Relaxed structures: CuBSe2

Films of CuBSe2 with (110) faces were cut to different thicknesses. Each has the bulk's composition, and bare surfaces. The in-plane lattice was held at the bulk's, and all atoms relaxed.

The (110) surface of CuBSe2 (I-42d), 3.7 Å film, relaxed in HSE06:
8
Lattice="6.0915 0.0687 0 -1.5043 5.9033 0 0 0 15.1839" pbc="T T F"
Se 2.827 5.171 6.07
Se 0.101 2.024 6.864
B 5.697 0.112 7.157
Cu 2.448 3.178 7.299
Cu 3.2 0.227 7.885
B 4.945 3.064 8.027
Se -0.651 4.976 8.32
Se 3.579 2.219 9.114

The (110) surface of CuBSe2 (I-42d), 3.7 Å film, relaxed in PBEsol:
8
Lattice="6.0809 0 0 -1.5679 5.8753 0 0 0 15.1839" pbc="T T F"
Se 2.748 5.029 6.058
Se 0.068 2.059 6.872
B 5.61 0.095 7.212
Cu 2.513 3.099 7.336
Cu 3.297 0.161 7.848
B 4.826 3.033 7.972
Se -0.716 4.996 8.312
Se 3.532 2.091 9.126

The (110) surface of CuBSe2 (I-42d), 3.7 Å film, relaxed in r2SCAN:
8
Lattice="6.1128 0.0183 0 -1.5585 5.9108 0 0 0 15.1839" pbc="T T F"
Se 2.773 5.087 6.045
Se 0.054 2.056 6.873
B 5.643 0.099 7.192
Cu 2.557 3.144 7.326
Cu 3.336 0.188 7.858
B 4.863 3.054 7.992
Se -0.725 5.011 8.311
Se 3.553 2.132 9.138

The (110) surface of CuBSe2 (I-42d), 3.7 Å film, relaxed in r2SCAN+D3(BJ)-ATM:
8
Lattice="6.0902 0.0184 0 -1.5526 5.889 0 0 0 15.1839" pbc="T T F"
Se 2.768 5.068 6.049
Se 0.064 2.055 6.865
B 5.631 0.101 7.189
Cu 2.523 3.123 7.327
Cu 3.3 0.178 7.857
B 4.855 3.046 7.995
Se -0.712 5 8.319
Se 3.544 2.123 9.135

The (110) surface of CuBSe2 (I-42d), 5.6 Å film, relaxed in HSE06:
12
Lattice="6.0915 0.0687 0 -1.5043 5.9033 0 0 0 17.0361" pbc="T T F"
Se 2.716 5.253 6.212
Se -0.056 2.015 6.788
Cu 2.115 3.105 7.014
B 5.731 0.083 7.134
Se -0.498 4.983 8.224
B -0.729 2.934 8.518
Cu 1.947 5.626 8.518
Se 3.442 2.252 8.812
B 2.187 3.33 9.902
Cu 5.931 0.21 10.022
Se 0.332 2.521 10.248
Se 2.506 4.979 10.824

The (110) surface of CuBSe2 (I-42d), 5.6 Å film, relaxed in PBEsol:
12
Lattice="6.0809 0 0 -1.5679 5.8753 0 0 0 17.0361" pbc="T T F"
Se 2.655 5.145 6.26
Se -0.056 2.015 6.799
B 5.694 0.041 7.273
Cu 2.021 3.142 7.295
Se -0.481 4.946 8.197
B -0.747 2.909 8.518
Cu 1.927 5.526 8.518
Se 3.434 2.127 8.839
Cu 5.823 0.175 9.741
B 2.117 3.301 9.763
Se 0.296 2.472 10.237
Se 2.483 4.921 10.776

The (110) surface of CuBSe2 (I-42d), 5.6 Å film, relaxed in r2SCAN:
12
Lattice="6.1128 0.0183 0 -1.5585 5.9108 0 0 0 17.0361" pbc="T T F"
Se 2.685 5.207 6.231
Se -0.054 2.029 6.79
B 5.74 0.051 7.196
Cu 2.072 3.14 7.161
Se -0.508 4.994 8.219
B -0.754 2.936 8.518
Cu 1.956 5.568 8.518
Se 3.434 2.186 8.817
B 2.149 3.316 9.84
Cu 5.89 0.171 9.875
Se 0.303 2.494 10.246
Se 2.493 4.957 10.805

The (110) surface of CuBSe2 (I-42d), 5.6 Å film, relaxed in r2SCAN+D3(BJ)-ATM:
12
Lattice="6.0902 0.0184 0 -1.5526 5.889 0 0 0 17.0361" pbc="T T F"
Se 2.671 5.185 6.229
Se -0.057 2.024 6.789
B 5.718 0.051 7.193
Cu 2.066 3.121 7.158
Se -0.504 4.978 8.219
B -0.751 2.925 8.518
Cu 1.949 5.547 8.518
Se 3.42 2.175 8.817
B 2.141 3.305 9.843
Cu 5.876 0.171 9.878
Se 0.299 2.486 10.247
Se 2.486 4.943 10.807

The (110) surface of CuBSe2 (I-42d), 7.4 Å film, relaxed in HSE06:
16
Lattice="6.0915 0.0687 0 -1.5043 5.9033 0 0 0 18.8882" pbc="T T F"
Se 2.803 5.267 6.075
Se -0.071 2.045 6.767
Cu 2.09 3.183 6.934
B 5.707 0.109 7.158
Cu 1.884 5.856 8.218
Se -0.546 5.032 8.355
B -0.723 2.949 8.497
Se 3.407 2.364 8.724
Se 0.361 2.33 10.164
B 2.323 2.983 10.391
Se 2.5 5.066 10.534
Cu -1.162 5.822 10.67
B 2.661 0.075 11.73
Cu 5.135 3.217 11.954
Se 2.974 2.079 12.121
Se -0.242 5.233 12.814

The (110) surface of CuBSe2 (I-42d), 7.4 Å film, relaxed in PBEsol:
16
Lattice="6.0809 0 0 -1.5679 5.8753 0 0 0 18.8882" pbc="T T F"
Se 2.716 5.166 6.097
Se -0.089 2.044 6.791
Cu 2.008 3.169 7.037
B 5.647 0.051 7.252
Cu 1.907 5.764 8.235
Se -0.57 5.022 8.392
B -0.751 2.939 8.514
Se 3.36 2.283 8.706
Se 0.319 2.283 10.183
B 2.289 2.939 10.374
Se 2.471 5.022 10.496
Cu -1.133 5.764 10.653
B 2.607 0.051 11.636
Cu 5.048 3.169 11.851
Se 2.952 2.044 12.098
Se -0.325 5.166 12.791

The (110) surface of CuBSe2 (I-42d), 7.4 Å film, relaxed in r2SCAN:
16
Lattice="6.1128 0.0183 0 -1.5585 5.9108 0 0 0 18.8882" pbc="T T F"
Se 2.748 5.21 6.083
Se -0.082 2.053 6.773
Cu 2.046 3.176 6.993
B 5.683 0.067 7.209
Cu 1.928 5.824 8.224
Se -0.574 5.052 8.364
B -0.752 2.959 8.499
Se 3.385 2.322 8.71
Se 0.328 2.313 10.178
B 2.305 2.968 10.39
Se 2.482 5.061 10.524
Cu -1.128 5.815 10.664
B 2.627 0.058 11.679
Cu 5.102 3.185 11.895
Se 2.974 2.062 12.115
Se -0.309 5.201 12.805

The (110) surface of CuBSe2 (I-42d), 7.4 Å film, relaxed in r2SCAN+D3(BJ)-ATM:
16
Lattice="6.0902 0.0184 0 -1.5526 5.889 0 0 0 18.8882" pbc="T T F"
Se 2.737 5.188 6.086
Se -0.083 2.05 6.772
Cu 2.039 3.161 7.002
B 5.663 0.069 7.211
Cu 1.912 5.799 8.224
Se -0.569 5.037 8.37
B -0.745 2.95 8.499
Se 3.375 2.311 8.714
Se 0.33 2.302 10.174
B 2.3 2.959 10.389
Se 2.476 5.046 10.518
Cu -1.133 5.79 10.664
B 2.618 0.06 11.677
Cu 5.084 3.17 11.886
Se 2.962 2.059 12.116
Se -0.308 5.179 12.803

The (110) surface of CuBSe2 (I-42d), 9.3 Å film, relaxed in HSE06:
20
Lattice="6.0915 0.0687 0 -1.5043 5.9033 0 0 0 20.7403" pbc="T T F"
Se 2.766 5.301 6.048
Se -0.06 2.049 6.81
Cu 2.094 3.216 6.923
B 5.687 0.107 7.131
Cu 1.858 5.846 8.209
Se -0.553 5.027 8.294
B -0.727 2.957 8.533
Se 3.406 2.362 8.701
Se 0.351 2.354 10.24
B 2.344 2.947 10.37
Cu -1.462 5.871 10.37
Se 2.403 5.026 10.501
Se 3.183 2.072 12.04
B 1.543 5.912 12.207
Se -0.412 5.21 12.447
Cu -0.582 2.669 12.531
B 5.95 0.449 13.609
Cu 2.02 3.12 13.817
Se 2.592 5.502 13.93
Se 0.179 1.933 14.692

The (110) surface of CuBSe2 (I-42d), 9.3 Å film, relaxed in PBEsol:
20
Lattice="6.0809 0 0 -1.5679 5.8753 0 0 0 20.7403" pbc="T T F"
Se 2.695 5.216 6.084
Se -0.063 2.068 6.86
Cu 2.025 3.226 7.059
B 5.642 0.065 7.246
Cu 1.879 5.764 8.23
Se -0.573 5.038 8.352
B -0.747 2.97 8.57
Se 3.375 2.285 8.698
Se 0.32 2.316 10.272
B 2.324 2.886 10.37
Cu -1.531 5.847 10.37
Se 2.358 4.969 10.468
Se 3.176 2.026 12.042
B 1.451 5.831 12.17
Se -0.502 5.13 12.388
Cu -0.572 2.573 12.511
B 5.905 0.407 13.495
Cu 1.918 3.087 13.681
Se 2.499 5.403 13.88
Se 0.168 1.927 14.656

The (110) surface of CuBSe2 (I-42d), 9.3 Å film, relaxed in r2SCAN:
20
Lattice="6.1128 0.0183 0 -1.5585 5.9108 0 0 0 20.7403" pbc="T T F"
Se 2.723 5.251 6.061
Se -0.062 2.067 6.826
Cu 2.057 3.225 7.002
B 5.678 0.072 7.187
Cu 1.882 5.81 8.209
Se -0.584 5.056 8.32
B -0.753 2.976 8.542
Se 3.391 2.315 8.693
Se 0.325 2.337 10.259
B 2.335 2.92 10.37
Cu -1.518 5.879 10.37
Se 2.381 5.012 10.481
Se 3.192 2.056 12.048
B 1.485 5.89 12.198
Se -0.481 5.189 12.42
Cu -0.574 2.613 12.532
B 5.948 0.424 13.553
Cu 1.969 3.11 13.739
Se 2.541 5.456 13.914
Se 0.183 1.944 14.679

The (110) surface of CuBSe2 (I-42d), 9.3 Å film, relaxed in r2SCAN+D3(BJ)-ATM:
20
Lattice="6.0902 0.0184 0 -1.5526 5.889 0 0 0 20.7403" pbc="T T F"
Se 2.712 5.231 6.065
Se -0.063 2.063 6.83
Cu 2.05 3.211 7.011
B 5.657 0.074 7.192
Cu 1.869 5.786 8.213
Se -0.578 5.04 8.327
B -0.748 2.966 8.547
Se 3.38 2.303 8.697
Se 0.324 2.328 10.261
B 2.327 2.909 10.37
Cu -1.512 5.858 10.37
Se 2.372 4.994 10.479
Se 3.184 2.048 12.043
B 1.479 5.865 12.193
Se -0.482 5.166 12.413
Cu -0.57 2.609 12.527
B 5.925 0.423 13.548
Cu 1.964 3.099 13.729
Se 2.528 5.436 13.911
Se 0.183 1.939 14.675
